Relaxed structures: Cu2InGaS4

In Cu2InGaS4, every S atom was replaced by Se or Te. Each began in the structure of Cu2InGaS4, and the atoms and the lattice relaxed within its symmetry.

Cu2InGaS4 (I-42m), relaxed in PBEsol+D3(BJ) (GPAW):
{"group": "I-42m", "cell": {"a": 5.363, "c": 10.628}, "sites": [["Cu", "4d", 0, 0.5, 0.25], ["Ga", "2b", 0, 0, 0.5], ["In", "2a", 0, 0, 0], ["S", "8i", 0.2366, 0.2366, 0.6353]]}

Cu2InGaS4 (I-42m), relaxed in r2SCAN+D3(BJ)-ATM (our DFT code):
{"group": "I-42m", "cell": {"a": 5.407, "c": 10.728}, "sites": [["Cu", "4d", 0, 0.5, 0.25], ["Ga", "2b", 0, 0, 0.5], ["In", "2a", 0, 0, 0], ["S", "8i", 0.2346, 0.2346, 0.633]]}

Cu2InGaSe4 (I-42m), relaxed in r2SCAN (our DFT code):
{"group": "I-42m", "cell": {"a": 5.709, "c": 11.355}, "sites": [["Cu", "4d", 0, 0.5, 0.25], ["Ga", "2b", 0, 0, 0.5], ["In", "2a", 0, 0, 0], ["Se", "8i", 0.2359, 0.2359, 0.6342]]}

Cu2InGaSe4 (I-42m), relaxed in PBEsol+D3(BJ) (GPAW):
{"group": "I-42m", "cell": {"a": 5.635, "c": 11.166}, "sites": [["Cu", "4d", 0, 0.5, 0.25], ["Ga", "2b", 0, 0, 0.5], ["In", "2a", 0, 0, 0], ["Se", "8i", 0.2372, 0.2372, 0.6363]]}

Cu2InGaSe4 (I-42m), relaxed in r2SCAN+D3(BJ)-ATM (our DFT code):
{"group": "I-42m", "cell": {"a": 5.686, "c": 11.305}, "sites": [["Cu", "4d", 0, 0.5, 0.25], ["Ga", "2b", 0, 0, 0.5], ["In", "2a", 0, 0, 0], ["Se", "8i", 0.2358, 0.2358, 0.6343]]}

Cu2InGaTe4 (I-42m), relaxed in PBEsol+D3(BJ) (GPAW):
{"group": "I-42m", "cell": {"a": 6.022, "c": 11.954}, "sites": [["Cu", "4d", 0, 0.5, 0.25], ["Ga", "2b", 0, 0, 0.5], ["In", "2a", 0, 0, 0], ["Te", "8i", 0.2383, 0.2383, 0.6382]]}

Cu2InGaTe4 (I-42m), relaxed in r2SCAN+D3(BJ)-ATM (our DFT code):
{"group": "I-42m", "cell": {"a": 6.113, "c": 12.155}, "sites": [["Cu", "4d", 0, 0.5, 0.25], ["Ga", "2b", 0, 0, 0.5], ["In", "2a", 0, 0, 0], ["Te", "8i", 0.2376, 0.2376, 0.6368]]}

Cu2InGaSe4 (I-42m), held on the lattice of Cu2InGaS4, relaxed in r2SCAN (our DFT code):
{"group": "I-42m", "cell": {"a": 5.427, "c": 10.774}, "sites": [["Cu", "4d", 0, 0.5, 0.25], ["Ga", "2b", 0, 0, 0.5], ["In", "2a", 0, 0, 0], ["Se", "8i", 0.2352, 0.2352, 0.6358]]}

Cu2InGaSe4 (I-42m), held on the lattice of Cu2InGaS4, relaxed in PBEsol (our DFT code):
{"group": "I-42m", "cell": {"a": 5.397, "c": 10.684}, "sites": [["Cu", "4d", 0, 0.5, 0.25], ["Ga", "2b", 0, 0, 0.5], ["In", "2a", 0, 0, 0], ["Se", "8i", 0.2353, 0.2353, 0.6372]]}

Cu2InGaSe4 (I-42m), held on the lattice of Cu2InGaS4, relaxed in PBEsol+D3(BJ) (GPAW):
{"group": "I-42m", "cell": {"a": 5.363, "c": 10.627}, "sites": [["Cu", "4d", 0, 0.5, 0.25], ["Ga", "2b", 0, 0, 0.5], ["In", "2a", 0, 0, 0], ["Se", "8i", 0.2368, 0.2368, 0.6373]]}

Cu2InGaSe4 (I-42m), held on the lattice of Cu2InGaS4, relaxed in r2SCAN+D3(BJ)-ATM (our DFT code):
{"group": "I-42m", "cell": {"a": 5.408, "c": 10.727}, "sites": [["Cu", "4d", 0, 0.5, 0.25], ["Ga", "2b", 0, 0, 0.5], ["In", "2a", 0, 0, 0], ["Se", "8i", 0.2351, 0.2351, 0.6359]]}
